Magnetic moments of MgCoV2O7 (C2)

The starting structure is that of CuZnV2O7 (C2), with Cu replaced by Co, and Zn replaced by Mg.

VASP relaxed the atoms and the lattice in PBE+U, with PBE PAW potentials (O, Mg, V_pv, Co), a 520 eV cutoff, Gaussian smearing of 0.05 eV, U = 3.25 eV on V d, U = 3.32 eV on Co d and 4×4×3 k-points along the computed cell's own vectors. r2SCAN was run once at that geometry, with no U, from the same starting spins. The spins are collinear and spin–orbit coupling is left out, so no moment has an orbital part. An atom's moment is the part within a sphere round it, so the atoms' moments needn't add up to the cell's. In a test, such moments on V to Ni lay typically 0.2 to 0.4 μB from measured ordered moments. In a test, a search of spin orders like the one below ended with antiparallel spins for three in four known antiferromagnets, and with parallel ones for seven in eight ferromagnets.

Computing times, on virtual CPUs of a shared Intel Xeon server
Method | k-points | Work | Runs | Total CPU time
PBE+U (VASP) | 4×4×3 | 1 cell of 22 atoms, relaxed | 14 | 9.1 h
r2SCAN (VASP) | 4×4×3 | 1 cell of 22 atoms, fixed geometry | 1 | 2.3 h
A total includes any relaxation, mostly from another method's geometry, and further runs for band edges, spin states, other properties or references, whose cells and meshes can differ.

The PBE+U formation energy is against the pure elements, each relaxed by the same method but with no U on V or Co. It includes the fitted corrections of Wang et al. (2021) that the Materials Project uses: −0.687 eV for each O, −1.700 eV for each V and −1.638 eV for each Co. In a test on known compounds, such values lay typically 0.05 eV per atom from measured enthalpies, and over 0.18 in one case of ten. It doesn't show whether the crystal is stable against other compounds.

The crystal is monoclinic (C2). Its 22-atom cell in POSCAR format:
MgCoV2O7
1.0
3.8473 -4.1782 -0.0397
3.8473 4.1782 -0.0397
-3.6684 0 9.5943
O Mg V Co
14 2 4 2
Direct
0.7934 0.9911 0.6517
0.0089 0.2066 0.3483
0.2094 0.0094 0.8559
0.9906 0.7906 0.1441
0.5091 0.0492 0.3904
0.9508 0.4909 0.6096
0.4939 0.9581 0.1186
0.0419 0.5061 0.8814
0.3267 0.6733 0.5
0.677 0.323 0
0.3448 0.1794 0.6317
0.8206 0.6552 0.3683
0.6459 0.8141 0.8705
0.1859 0.3541 0.1295
0.9065 0.7518 0.7725
0.2482 0.0935 0.2275
0.4964 0.9795 0.5441
0.0205 0.5036 0.4559
0.5042 0.0201 0.9596
0.9799 0.4958 0.0404
0.0897 0.2444 0.7275
0.7556 0.9103 0.2725

Spin moments in μB, in the same order of atoms:
PBE+U: 0.04 −0.04 0.01 −0.01 −0.01 0.01 −0.03 0.03 0.00 0.00 0.02 −0.02 0.00 0.00 0.00 0.00 0.05 −0.05 0.00 0.00 2.67 −2.67
r2SCAN: 0.05 −0.05 0.01 −0.01 −0.02 0.02 −0.04 0.04 0.00 0.00 0.03 −0.03 −0.01 0.01 0.00 0.00 0.03 −0.03 0.01 −0.01 2.63 −2.63

Property | Method and value
Net spin moment of the 22-atom cell | PBE+U gives 0.00 μB, r2SCAN gives 0.00 μB
Formation energy | PBE+U gives −2.347 eV/atom
Volume | PBE+U gives 13.97 Å³ per atom

In PBE+U the state given has antiparallel spins that cancel, and a gap at the computed k-points. Its spins started with sizes of 0.6 μB on Co. The crystal was first relaxed from a start with parallel spins, and one other pattern of signs was then tried at that geometry. That lay 2 meV per atom of Co below the first state, so it was relaxed in its turn and is the one given. The first had parallel spins, with a net moment of 6.00 μB for this cell. So small a difference leaves the true order open. The relaxation kept the symmetry of the atoms and their starting spins. Any distortions of under 0.02 Å were then averaged out.